Relaxed structures: Au2AgCuIn2

In Au2AgCuIn2, every Cu atom was replaced by Co, Ni or Pd. Each began in the structure of Au2AgCuIn2, and the atoms and the lattice relaxed within its symmetry.

Au2AgCuIn2 (P-4m2), relaxed in r2SCAN+rVV10:
{"group": "P-4m2", "cell": {"a": 4.178, "c": 7.086}, "sites": [["Ag", "1b", 0.5, 0.5, 0], ["Au", "2g", 0, 0.5, 0.2614], ["Cu", "1d", 0, 0, 0.5], ["In", "1a", 0, 0, 0], ["In", "1c", 0.5, 0.5, 0.5]]}

Au2AgCoIn2 (P-4m2), spin-polarized, not the ground state, unstable to distortion according to a learned potential, relaxed in PBEsol:
{"group": "P-4m2", "cell": {"a": 4.104, "c": 7.185}, "sites": [["Ag", "1b", 0.5, 0.5, 0], ["Au", "2g", 0, 0.5, 0.2621], ["Co", "1d", 0, 0, 0.5], ["In", "1a", 0, 0, 0], ["In", "1c", 0.5, 0.5, 0.5]]}

Au2AgCoIn2 (P-4m2), spin-polarized, not the ground state, unstable to distortion according to a learned potential, relaxed in r2SCAN+rVV10:
{"group": "P-4m2", "cell": {"a": 4.138, "c": 7.231}, "sites": [["Ag", "1b", 0.5, 0.5, 0], ["Au", "2g", 0, 0.5, 0.2612], ["Co", "1d", 0, 0, 0.5], ["In", "1a", 0, 0, 0], ["In", "1c", 0.5, 0.5, 0.5]]}

Au2AgCoIn2 (P-4m2), spin-polarized, not the ground state, unstable to distortion according to a learned potential, relaxed in HSE06:
{"group": "P-4m2", "cell": {"a": 4.149, "c": 7.458}, "sites": [["Ag", "1b", 0.5, 0.5, 0], ["Au", "2g", 0, 0.5, 0.2592], ["Co", "1d", 0, 0, 0.5], ["In", "1a", 0, 0, 0], ["In", "1c", 0.5, 0.5, 0.5]]}

Au2AgNiIn2 (P-4m2), unstable to distortion according to a learned potential, relaxed in PBEsol:
{"group": "P-4m2", "cell": {"a": 4.012, "c": 7.443}, "sites": [["Ag", "1b", 0.5, 0.5, 0], ["Au", "2g", 0, 0.5, 0.261], ["In", "1a", 0, 0, 0], ["In", "1c", 0.5, 0.5, 0.5], ["Ni", "1d", 0, 0, 0.5]]}

Au2AgNiIn2 (P-4m2), unstable to distortion according to a learned potential, relaxed in r2SCAN+rVV10:
{"group": "P-4m2", "cell": {"a": 4.03, "c": 7.426}, "sites": [["Ag", "1b", 0.5, 0.5, 0], ["Au", "2g", 0, 0.5, 0.2613], ["In", "1a", 0, 0, 0], ["In", "1c", 0.5, 0.5, 0.5], ["Ni", "1d", 0, 0, 0.5]]}

Au2AgNiIn2 (P-4m2), unstable to distortion according to a learned potential, relaxed in HSE06:
{"group": "P-4m2", "cell": {"a": 3.984, "c": 7.803}, "sites": [["Ag", "1b", 0.5, 0.5, 0], ["Au", "2g", 0, 0.5, 0.2595], ["In", "1a", 0, 0, 0], ["In", "1c", 0.5, 0.5, 0.5], ["Ni", "1d", 0, 0, 0.5]]}

Au2AgPdIn2 (P-4m2), unstable to distortion according to a learned potential, relaxed in PBEsol:
{"group": "P-4m2", "cell": {"a": 4.044, "c": 7.605}, "sites": [["Ag", "1b", 0.5, 0.5, 0], ["Au", "2g", 0, 0.5, 0.2511], ["In", "1a", 0, 0, 0], ["In", "1c", 0.5, 0.5, 0.5], ["Pd", "1d", 0, 0, 0.5]]}

Au2AgPdIn2 (P-4m2), unstable to distortion according to a learned potential, relaxed in r2SCAN+rVV10:
{"group": "P-4m2", "cell": {"a": 4.058, "c": 7.61}, "sites": [["Ag", "1b", 0.5, 0.5, 0], ["Au", "2g", 0, 0.5, 0.251], ["In", "1a", 0, 0, 0], ["In", "1c", 0.5, 0.5, 0.5], ["Pd", "1d", 0, 0, 0.5]]}

Au2AgPdIn2 (P-4m2), unstable to distortion according to a learned potential, relaxed in HSE06:
{"group": "P-4m2", "cell": {"a": 4.034, "c": 7.909}, "sites": [["Ag", "1b", 0.5, 0.5, 0], ["Au", "2g", 0, 0.5, 0.2506], ["In", "1a", 0, 0, 0], ["In", "1c", 0.5, 0.5, 0.5], ["Pd", "1d", 0, 0, 0.5]]}
